Relaxed structures: V2O3

In V2O3, one V atom in 16 was replaced by Mn or Cd. All runs used one cell of 40 atoms, in which the atoms and the lattice relaxed.

Mn substituting for V in V2O3 (R-3c), 1 in 16, spin-polarized, relaxed in r2SCAN:
{"group": "R3", "cell": {"a": 9.972, "c": 13.96}, "sites": [["Mn", "3a", 0, 0, 0.1093], ["O", "9b", 0.0019, 0.1564, 0.4968], ["O", "9b", 0.0063, 0.1715, 0.8338], ["O", "9b", 0.0112, 0.336, 0.3352], ["O", "9b", 0.0116, 0.8322, 0.33], ["O", "9b", 0.0128, 0.6777, 0.8335], ["O", "9b", 0.1582, 0.4756, 0.8356], ["O", "9b", 0.1601, 0.1575, 0.9993], ["O", "9b", 0.1668, 0.677, 0.3313], ["V", "3a", 0, 0, 0.3989], ["V", "3a", 0, 0, 0.5937], ["V", "3a", 0, 0, 0.9057], ["V", "9b", 0.0055, 0.5044, 0.4034], ["V", "9b", 0.0088, 0.5029, 0.6], ["V", "9b", 0.1639, 0.8288, 0.43], ["V", "9b", 0.164, 0.3364, 0.2351]]}

Mn substituting for V in V2O3 (R-3c), 1 in 16, spin-polarized, relaxed in PBEsol (doubtful):
{"group": "R3", "cell": {"a": 9.595, "c": 14.119}, "sites": [["Mn", "3a", 0, 0, 0.0957], ["O", "9b", 0.0002, 0.338, 0.999], ["O", "9b", 0.0014, 0.1666, 0.8342], ["O", "9b", 0.0024, 0.6632, 0.4995], ["O", "9b", 0.0036, 0.8321, 0.3331], ["O", "9b", 0.1636, 0.4879, 0.8333], ["O", "9b", 0.1637, 0.0012, 0.4987], ["O", "9b", 0.1664, 0.1594, 0.0021], ["O", "9b", 0.1694, 0.6725, 0.3321], ["V", "3a", 0, 0, 0.4084], ["V", "3a", 0, 0, 0.5876], ["V", "3a", 0, 0, 0.9132], ["V", "9b", 0.0005, 0.4989, 0.0893], ["V", "9b", 0.0019, 0.5027, 0.9083], ["V", "9b", 0.0056, 0.5053, 0.5917], ["V", "9b", 0.0097, 0.5035, 0.4102]]}

Cd substituting for V in V2O3 (R-3c), 1 in 16, spin-polarized, relaxed in r2SCAN:
{"group": "R3", "cell": {"a": 10.032, "c": 13.972}, "sites": [["Cd", "3a", 0, 0, 0.1207], ["O", "9b", 0.0038, 0.1558, 0.4965], ["O", "9b", 0.0045, 0.1679, 0.8334], ["O", "9b", 0.0111, 0.8319, 0.328], ["O", "9b", 0.0122, 0.3364, 0.3362], ["O", "9b", 0.0152, 0.6784, 0.8326], ["O", "9b", 0.143, 0.4594, 0.8377], ["O", "9b", 0.1661, 0.6758, 0.3312], ["O", "9b", 0.1668, 0.1601, 0.9951], ["V", "3a", 0, 0, 0.3975], ["V", "3a", 0, 0, 0.5929], ["V", "3a", 0, 0, 0.9062], ["V", "9b", 0.0075, 0.5052, 0.4031], ["V", "9b", 0.0126, 0.5038, 0.6008], ["V", "9b", 0.1624, 0.8272, 0.4302], ["V", "9b", 0.1663, 0.341, 0.236]]}

Cd substituting for V in V2O3 (R-3c), 1 in 16, spin-polarized, relaxed in PBEsol (doubtful):
{"group": "R3", "cell": {"a": 9.719, "c": 14.117}, "sites": [["Cd", "3a", 0, 0, 0.8697], ["O", "9b", 0.001, 0.1621, 0.586], ["O", "9b", 0.0052, 0.1625, 0.2446], ["O", "9b", 0.0059, 0.6713, 0.5839], ["O", "9b", 0.0072, 0.8308, 0.0798], ["O", "9b", 0.0087, 0.3363, 0.0815], ["O", "9b", 0.1366, 0.4597, 0.5863], ["O", "9b", 0.1635, 0.1598, 0.4158], ["O", "9b", 0.1731, 0.6799, 0.4154], ["V", "3a", 0, 0, 0.1519], ["V", "3a", 0, 0, 0.3346], ["V", "3a", 0, 0, 0.6658], ["V", "9b", 0.0123, 0.5087, 0.3449], ["V", "9b", 0.0156, 0.5063, 0.1594], ["V", "9b", 0.1692, 0.8276, 0.1727], ["V", "9b", 0.1714, 0.346, 0.9892]]}
